Relaxed structures: Pb2ZrSnO6

In Pb2ZrSnO6, every Pb atom was replaced by Ge, Sr or Ba. Each began in the structure of Pb2ZrSnO6, and the atoms and the lattice relaxed within its symmetry.

Ba2ZrSnO6 (I4/mmm), held on the lattice of Pb2ZrSnO6, relaxed in PBEsol (VASP):
{"group": "I4/mmm", "cell": {"a": 5.818, "c": 8.301}, "sites": [["Ba", "4d", 0, 0.5, 0.25], ["O", "4e", 0, 0, 0.2494], ["O", "8h", 0.2491, 0.2491, 0], ["Sn", "2a", 0, 0, 0], ["Zr", "2b", 0, 0, 0.5]]}
